Cubic Ni3Li from first principles

This crystal was modelled from Pt3Ag (Pm-3m) by replacing Pt by Cu, then replacing Ag by Li, then replacing Cu by Ni.

The geometry is from r2SCAN (VASP, 520 eV cutoff) under symmetry constraints. Single-point runs followed with LAK (VASP). Values from PBEsol (VASP) and the machine-learned potential MACE-MPA-0 follow a separate relaxation.

Computing times, on virtual CPUs of a shared Intel Xeon server
Method | k-points | One run
r2SCAN (VASP) | 11×11×11 | not given
r2SCAN (GPAW) | 11×11×11 | 4.6 min on 2 CPUs
PBEsol (VASP) | 11×11×11 | not given
LAK (VASP) | 11×11×11 | not given
SCAN+rVV10 (VASP) | 11×11×11 | not given
RPA@PBEsol (VASP) | n/a | not given
MACE-MPA-0 | n/a | under 1 s on 1 CPU
PBEsol+DMFT (w2dynamics) | 10×10×10 | not given
One run is the wall time to compute the 4-atom cell from scratch, at fixed geometry with those k-points, plus any analysis of its bands, orbitals and charges, which differs between methods. The RPA's time for a cell covers about twenty starts of its program, on the primitive cell and several k-meshes, which count as one run. DMFT's k-points and times are for primitive cells, which can have fewer atoms, and one run covers its bands and all the iterations of its loop.

r2SCAN tends to overstate a metal's moments. The density of states is a broadened average over interpolated bands, and can be 20% or more from the value at the Fermi level itself. Bulk Ni3Li (Ni3Li) was computed with parallel spins. At its relaxed geometry under PBEsol, the lower of two antiparallel starts ends within 15 meV per magnetic atom, so the true order is left open. That test may not hold for r2SCAN, which finds much larger moments.

Property | Method and value
Formation energy (eV/atom) | r2SCAN gives 0.053, PBEsol gives 0.056, MACE-MPA-0 gives 0.029
Spin moment per atom (μB) | r2SCAN gives 0.40, PBEsol gives 0.31, LAK gives 0.41
Volume per atom (Å³) | r2SCAN gives 10.56, PBEsol gives 10.38, MACE-MPA-0 gives 10.98
Bulk modulus (GPa) | MACE-MPA-0 gives 131
Density of states within 0.4 eV of E_F (states/eV per atom) | r2SCAN gives 0.88, PBEsol gives 1.35, LAK gives 0.74

It has no band gap in r2SCAN, and the states at the Fermi level are mainly Ni d. Local-orbital LDA in the program SIESTA disagrees on the spin moment per atom, giving 0.00 μB. Dynamical mean-field theory (PBEsol+DMFT in w2dynamics; U = 8.5 eV and J = 0.93 eV on Ni d) describes the paramagnet at 600 K. Such results depend on U and J. The paramagnet is a Fermi liquid. It has a mass enhancement of 2.2 and no large unscreened d moment.

At 0 K, MACE-MPA-0 finds no imaginary vibration in a supercell of 32 atoms. In r2SCAN it is unstable against its elements. The RPA's numerical error is about 5 meV per atom in a crystal with a clear gap and 15 in one without (40 in a magnetic metal), or at times three times that, so it doesn't resolve smaller differences. Its formation energies count from magnetic elements whose own energies can be 0.1 to 0.2 eV per atom off. In RPA@PBEsol (VASP), at the r2SCAN geometry and so with some strain energy, this crystal's formation energy from the elements is 0.050 eV/atom.

The crystal is cubic, Pm-3m (No. 221), with a = 3.483 Å. Its sites are Li 1a (0, 0, 0); Ni 3c (0, 1/2, 1/2).